Relaxed structures: NaLaOSe

Films of NaLaOSe with (11-20) faces were cut to different thicknesses. Each has the bulk's composition, and bare surfaces. Indices refer to the conventional cell of the ordered crystal (R3m). The in-plane lattice was held at the bulk's, and all atoms relaxed.

The (11-20) surface of NaLaOSe (R3m), 6.0 Å film, relaxed in PBE:
12
Lattice="6.9061 0 0 -2.3254 6.5399 0 0 0 17.0074" pbc="T T F"
Se 3.396 0.104 6.155
Na 3.186 4.836 6.346
La 0.753 1.602 6.646
O -0.659 3.139 7.002
O 0.448 0.288 8.504
Na 4.66 1.638 8.504
Se 2.39 3.303 8.504
La -0.237 4.837 8.504
O -0.659 3.139 10.005
La 0.753 1.602 10.362
Na 3.186 4.836 10.661
Se 3.396 0.104 10.853

The (11-20) surface of NaLaOSe (R3m), 8.0 Å film, relaxed in PBE:
16
Lattice="6.9061 0 0 -2.3254 6.5399 0 0 0 19.0111" pbc="T T F"
Se 0.97 6.441 5.974
La 0.876 1.688 6.583
Na 3.351 5.197 6.797
O -0.758 3.015 7.28
O 0.371 0.002 7.859
Na 4.537 1.565 8.066
La -0.29 4.949 8.24
Se 2.36 3.303 8.559
Se 3.522 0.033 10.452
La 0.873 1.679 10.771
Na 3.375 4.835 10.945
O -0.792 3.272 11.153
O -1.92 6.285 11.731
Na 4.514 1.927 12.215
La -0.287 4.958 12.428
Se 2.132 3.171 13.037

The (11-20) surface of NaLaOSe (R3m), 10.0 Å film, relaxed in PBE:
20
Lattice="6.9061 0 0 -2.3254 6.5399 0 0 0 21.0148" pbc="T T F"
Se 0.86 6.49 5.898
Na 2.995 4.741 5.969
La 0.769 1.548 6.757
O -0.753 2.959 7.314
Na 4.478 1.521 8.08
Se 2.438 3.407 8.315
La -0.233 4.853 8.488
O 0.564 0.262 8.592
Se 3.609 0.239 10.507
La 0.858 1.681 10.507
O -0.424 3.67 10.507
Na 3.423 4.975 10.507
O 0.564 0.262 12.423
La -0.233 4.853 12.526
Se 2.438 3.407 12.699
Na 4.478 1.521 12.935
O -0.753 2.959 13.7
La 0.769 1.548 14.258
Na 2.995 4.741 15.046
Se 0.86 6.49 15.117

The (11-20) surface of NaLaOSe (R3m), 12.0 Å film, relaxed in PBE:
24
Lattice="6.9061 0 0 -2.3254 6.5399 0 0 0 23.0185" pbc="T T F"
Na 2.869 4.675 5.812
Se 0.75 6.419 5.852
La 0.725 1.48 6.801
O -0.797 2.894 7.376
Na 4.401 1.48 8.009
Se 2.425 3.427 8.228
La -0.281 4.798 8.499
O 0.588 0.2 8.63
Se 3.637 0.203 10.432
Na 3.498 5.006 10.418
La 0.98 1.719 10.549
O -0.508 3.668 10.637
O 0.654 0.398 12.382
La -0.182 4.989 12.469
Na 4.661 1.736 12.6
Se 2.474 3.473 12.586
O -0.575 3.47 14.389
La 0.882 1.528 14.519
Se 3.588 0.157 14.791
Na 3.239 4.75 15.01
O -1.959 6.164 15.643
La -0.437 4.75 16.218
Na 4.031 1.405 17.207
Se 1.913 3.149 17.166
